Crystal record: Ga2B2N3As (P-6m2)

Ga2B2N3As was built from Al2B2N3As (P-6m2; itself made from BN by substitution) by replacing Al by Ga.

Method
Structure relaxed by rev-vdW-DF2 in the program VASP. Also run on that structure: the hybrid HSE06@PBE (GPAW) and r2SCAN (VASP).

Computing times, on virtual CPUs of a shared server
Method | k-points | One run
rev-vdW-DF2 (VASP) | 13×13×3 | not given
r2SCAN (VASP) | 13×13×3 | not given
HSE06@PBE (GPAW) | 7×7×2 | 5 min on 2 CPUs
One run is the wall time to compute the 8-atom cell from scratch, at fixed geometry with those k-points, plus any analysis of its bands, orbitals and charges, which differs between methods.

A machine-learned potential finds that this structure, once disturbed, distorts and gains at least 370 meV per atom.

Structure
The crystal is hexagonal (P-6m2). Its primitive cell in extended XYZ format, in Å:
8
Lattice="3.1445 0 0 -1.5722 2.7232 0 0 0 13.1708" pbc="T T T"
B 0 1.815 0
B 0 1.815 6.585
N 0 1.815 10.271
N 1.572 0.908 0
N 0 1.815 2.899
Ga 0 0 10.276
Ga 0 0 2.894
As 1.572 0.908 6.585

Ga has 3 N at 1.82 Å.

Properties
Band gap (eV): rev-vdW-DF2 gives 0.69, HSE06@PBE gives 1.01, r2SCAN gives 0.89
Formation energy (eV/atom): rev-vdW-DF2 gives 0.267
Volume per atom (Å³): rev-vdW-DF2 gives 14.10
Harmonic-mean electron mass (m_e): rev-vdW-DF2 gives 0.177, r2SCAN gives 0.208
Harmonic-mean hole mass (m_e): rev-vdW-DF2 gives 0.18, r2SCAN gives 0.21

In rev-vdW-DF2 the gap is direct; the valence edge is mainly As p; the conduction edge is mainly B p. Local-orbital LDA in the program CP2K disagrees on the formation energy, giving 0.128 eV/atom.

Stability
In rev-vdW-DF2 it is unstable against its elements.